Relaxed structures: In3Al3PAs5

One point defect at a time was put into In3Al3PAs5: In vacancy (site 1 of 3); As-on-In antisite (site 3 of 3). The perfect cell has 36 atoms. Its lattice was held, and the atoms relaxed.

A neutral In vacancy (site 1 of 3) in In3Al3PAs5 (P3m1), 36-atom cell, spin-polarized, relaxed in PBE (GPAW):
{"group": "P31m", "cell": {"a": 7.22, "c": 20.616}, "sites": [["Al", "3c", 0, 0.6634, 0.8402], ["Al", "3c", 0, 0.666, 0.4993], ["Al", "3c", 0, 0.6693, 0.1576], ["As", "1a", 0, 0, 0.1997], ["As", "1a", 0, 0, 0.5368], ["As", "1a", 0, 0, 0.872], ["As", "2b", "1/3", "2/3", 0.1972], ["As", "2b", "1/3", "2/3", 0.5377], ["As", "2b", "1/3", "2/3", 0.877], ["As", "3c", 0, 0.6653, 0.3787], ["As", "3c", 0, 0.6681, 0.718], ["In", "1a", 0, 0, 0.3281], ["In", "1a", 0, 0, 0.6666], ["In", "2b", "1/3", "2/3", 0.0088], ["In", "2b", "1/3", "2/3", 0.3264], ["In", "2b", "1/3", "2/3", 0.6678], ["P", "3c", 0, 0.6898, 0.043]]}

A neutral As-on-In antisite (site 3 of 3) in In3Al3PAs5 (P3m1), 36-atom cell, relaxed in PBE (GPAW):
{"group": "P31m", "cell": {"a": 7.22, "c": 20.616}, "sites": [["Al", "3c", 0, 0.6673, 0.5015], ["Al", "3c", 0, 0.6676, 0.8363], ["Al", "3c", 0, 0.6687, 0.1609], ["As", "1a", 0, 0, 0.1958], ["As", "1a", 0, 0, 0.3322], ["As", "1a", 0, 0, 0.5382], ["As", "1a", 0, 0, 0.874], ["As", "2b", "1/3", "2/3", 0.1991], ["As", "2b", "1/3", "2/3", 0.5374], ["As", "2b", "1/3", "2/3", 0.8725], ["As", "3c", 0, 0.6664, 0.7159], ["As", "3c", 0, 0.6738, 0.3809], ["In", "1a", 0, 0, 0.0044], ["In", "1a", 0, 0, 0.6676], ["In", "2b", "1/3", "2/3", 0.0018], ["In", "2b", "1/3", "2/3", 0.3284], ["In", "2b", "1/3", "2/3", 0.6672], ["P", "3c", 0, 0.6645, 0.0453]]}
